Tetragonal Ni2TeO6 from first principles

Ni2TeO6 was derived from Cr2TeO6 (P42/mnm) by replacing Cr by Ni.

The geometry is from PBE (VASP, 520 eV cutoff) under symmetry constraints. Values from the machine-learned potential MACE-MPA-0 follow a separate relaxation.

Computing times, on virtual CPUs of a shared server
Method | k-points | One run
PBE (VASP) | 7×7×4 | 2.6 min on 6 CPUs
MACE-MPA-0 | n/a | 1.1 s on 1 CPU
One run is the wall time to compute the 18-atom cell from scratch, at fixed geometry with those k-points, plus any analysis of its bands, orbitals and charges, which differs between methods.

The density of states is a broadened average over interpolated bands, and can be 20% or more from the value at the Fermi level itself. The properties listed below are for a state with no moment on Ni.

Property | PBE | MACE-MPA-0
Formation energy (eV/atom) | −0.826 | n/a
Volume per atom (Å³) | 10.26 | 10.80
Bulk modulus (GPa) | n/a | 127
Density of states within 0.4 eV of E_F (states/eV per atom) | 0.42 | n/a

It has no band gap in PBE, and the states at the Fermi level are mainly Ni d and O p.

At 0 K, MACE-MPA-0 finds no imaginary vibration in a supercell of 72 atoms.

The crystal is tetragonal, P42/mnm (No. 136), with a = 4.520 Å, c = 9.045 Å. Its sites are O 4g (0.312, 0.688, 0), 8j (0.196, 0.196, 0.170); Ni 4e (0, 0, 0.332); Te 2a (0, 0, 0).